Relaxed structures from a DFT study of interstitial Au in TiO2 (I41/amd)

They can include metastable forms and reference structures, such as a clean host or a free molecule. Learned potentials proposed many of the starting structures, and made any amorphous part.

A periodic cell (AuO48Ti24, charge +3), relaxed in DD-RSH-CAM:
73
Lattice="0 0 9.58 -7.5551 7.5551 0 -9.4438 -1.8888 4.79" pbc="T T T"
Ti -3.73 2.885 1.195
Ti -7.402 6.769 1.196
O -9.446 6.672 1.442
O -5.622 2.801 1.626
O -7.58 2.783 3.121
O -7.58 6.643 3.118
O -11.31 6.657 3.122
O -3.77 2.857 3.167
Ti -5.686 -0.936 3.609
Ti -9.44 2.789 3.639
Ti -5.65 2.825 3.608
Ti -9.455 6.649 3.641
O -9.46 0.941 4.006
O -5.663 0.945 4.016
O -1.873 0.95 4.008
O -13.182 4.728 4.019
O -9.439 4.724 4.021
O -5.698 4.717 4.018
O -9.444 2.836 5.54
O -9.46 6.611 5.54
O -9.391 -0.898 5.56
O -5.668 -0.938 5.554
O -13.224 2.847 5.553
O -5.68 2.831 5.554
Ti -5.667 0.945 5.985
Ti -1.911 0.922 6.004
Ti -9.421 0.97 6.009
Ti -13.198 4.746 5.96
Ti -9.444 4.721 5.988
Ti -5.692 4.698 5.958
O -11.322 0.947 6.414
O -3.784 0.944 6.414
O -7.553 0.962 6.414
O -11.336 4.734 6.428
O -7.557 4.722 6.428
O -15.067 4.767 6.41
O -9.445 4.717 7.943
O -5.667 0.941 7.95
O -1.895 0.904 7.95
O -9.44 0.975 7.95
O -13.228 4.711 7.964
O -5.662 4.732 7.964
Ti -11.38 4.73 8.33
Ti -7.511 4.717 8.329
Ti -11.331 0.943 8.358
Ti -7.547 0.928 8.358
Ti -3.783 0.966 8.355
Ti -15.114 4.72 8.398
O -7.577 -0.952 8.799
O -3.75 2.843 8.798
O -11.363 2.856 8.848
O -7.505 2.857 8.845
O -11.38 6.59 8.846
O -7.527 6.59 8.849
O -11.389 0.902 10.349
O -7.524 0.9 10.341
O -3.816 0.993 10.342
O -15.12 4.712 10.343
O -11.395 4.723 10.518
O -7.497 4.723 10.52
Ti -7.604 -0.994 10.772
Ti -3.943 -0.775 10.771
Ti -11.49 2.68 10.77
Ti -7.392 2.668 10.774
Au -9.449 4.726 10.771
O -9.444 2.775 11.022
O -9.459 -0.936 11.204
O -5.714 -0.905 11.206
O -13.268 2.792 11.198
O -7.565 -0.974 12.747
O -11.31 2.803 12.696
Ti -9.448 -0.945 13.148
Ti -13.221 2.837 13.187

A periodic cell (AuO48Ti24, charge +2, net moment 1 μB), relaxed in DD-RSH-CAM:
73
Lattice="0 0 9.58 -7.5551 7.5551 0 -9.4438 -1.8888 4.79" pbc="T T T"
Ti -3.742 2.873 1.194
Ti -7.427 6.743 1.196
O -5.631 2.783 1.632
O -9.444 6.788 1.554
O -7.562 2.819 3.136
O -11.328 6.62 3.134
O -7.56 6.604 3.132
O -3.768 2.854 3.165
Ti -5.683 -0.939 3.607
Ti -9.442 2.797 3.613
Ti -5.652 2.828 3.605
Ti -9.449 6.647 3.614
O -9.459 0.946 4.009
O -5.663 0.945 4.017
O -1.871 0.944 4.01
O -13.206 4.726 4.021
O -9.439 4.723 4.024
O -5.675 4.719 4.021
O -9.446 2.833 5.545
O -9.456 6.614 5.545
O -9.372 -0.903 5.55
O -5.664 -0.936 5.555
O -13.237 2.843 5.561
O -5.684 2.829 5.555
Ti -5.668 0.945 5.984
Ti -1.91 0.922 5.997
Ti -9.424 0.97 5.999
Ti -13.199 4.743 5.969
Ti -9.445 4.723 5.985
Ti -5.693 4.701 5.968
O -11.326 0.937 6.407
O -3.786 0.941 6.413
O -7.552 0.963 6.413
O -11.336 4.733 6.422
O -7.555 4.725 6.422
O -15.072 4.795 6.419
O -1.894 0.928 7.946
O -9.441 0.952 7.946
O -9.445 4.717 7.942
O -5.667 0.94 7.95
O -13.222 4.706 7.958
O -5.668 4.733 7.958
Ti -11.329 0.94 8.36
Ti -7.55 0.931 8.361
Ti -3.782 0.96 8.359
Ti -15.107 4.718 8.397
Ti -11.37 4.725 8.354
Ti -7.519 4.722 8.354
O -7.575 -0.954 8.803
O -11.325 2.837 8.833
O -7.541 2.84 8.831
O -3.752 2.845 8.803
O -11.343 6.606 8.832
O -7.561 6.608 8.835
O -11.411 0.906 10.339
O -7.505 0.909 10.335
O -3.837 0.984 10.335
O -15.107 4.715 10.351
O -11.51 4.721 10.412
O -7.385 4.726 10.414
Ti -7.594 -0.982 10.772
Ti -11.466 2.705 10.773
Ti -7.423 2.699 10.773
Au -9.447 4.724 10.773
Ti -11.47 6.749 10.773
O -9.447 2.662 11.131
O -9.455 -0.925 11.196
O -5.707 -0.885 11.212
O -13.264 2.766 11.207
O -7.567 -0.972 12.744
O -11.329 2.837 12.711
Ti -9.448 -0.939 13.15
Ti -13.227 2.837 13.186

A periodic cell (AuO48Ti24, charge +1), relaxed in DD-RSH-CAM:
73
Lattice="0 0 9.58 -7.5551 7.5551 0 -9.4438 -1.8888 4.79" pbc="T T T"
Ti -3.767 2.864 1.181
Ti -7.497 6.735 1.208
O -5.653 2.791 1.627
O -9.441 6.987 1.678
O -3.768 2.839 3.146
O -11.343 6.587 3.147
O -7.542 6.564 3.146
O -7.545 2.841 3.15
Ti -5.684 -0.949 3.59
Ti -9.444 2.794 3.575
Ti -5.652 2.828 3.588
Ti -9.445 6.643 3.573
O -9.463 0.928 4.026
O -5.663 0.94 4.003
O -1.86 0.949 4.028
O -13.238 4.72 4.016
O -9.439 4.717 3.977
O -5.642 4.713 4.016
O -9.345 -0.917 5.54
O -5.681 -0.94 5.546
O -9.45 2.826 5.541
O -5.666 2.822 5.548
O -9.452 6.61 5.542
O -13.248 2.834 5.557
Ti -9.446 4.719 5.938
Ti -5.666 0.939 5.972
Ti -1.899 0.909 5.982
Ti -9.433 0.971 5.984
Ti -13.225 4.735 5.959
Ti -5.668 4.695 5.958
O -11.332 0.925 6.395
O -3.787 0.918 6.406
O -7.552 0.972 6.406
O -11.353 4.729 6.391
O -7.538 4.719 6.391
O -15.092 4.783 6.42
O -9.444 4.709 7.85
O -9.444 0.937 7.945
O -5.667 0.935 7.937
O -1.89 0.933 7.945
O -13.214 4.706 7.944
O -5.674 4.717 7.946
Ti -11.361 4.716 8.327
Ti -7.527 4.721 8.328
Ti -11.331 0.934 8.352
Ti -7.55 0.937 8.351
Ti -3.781 0.943 8.35
Ti -15.106 4.714 8.378
O -7.577 -0.962 8.789
O -11.308 2.828 8.82
O -7.563 2.829 8.821
O -3.751 2.84 8.79
O -11.319 6.603 8.818
O -7.574 6.602 8.819
O -11.445 0.908 10.331
O -7.468 0.904 10.32
O -3.872 0.975 10.319
O -15.095 4.714 10.346
O -11.49 4.718 10.389
O -7.404 4.719 10.391
Au -9.445 4.717 10.485
Ti -7.569 -0.986 10.759
Ti -11.394 2.697 10.788
Ti -7.489 2.697 10.786
Ti -11.407 6.735 10.787
O -9.449 -0.924 11.185
O -5.685 -0.904 11.206
O -13.242 2.772 11.209
O -9.448 2.453 11.257
O -7.566 -0.97 12.726
O -11.345 2.862 12.727
Ti -9.447 -0.94 13.144
Ti -13.227 2.831 13.167
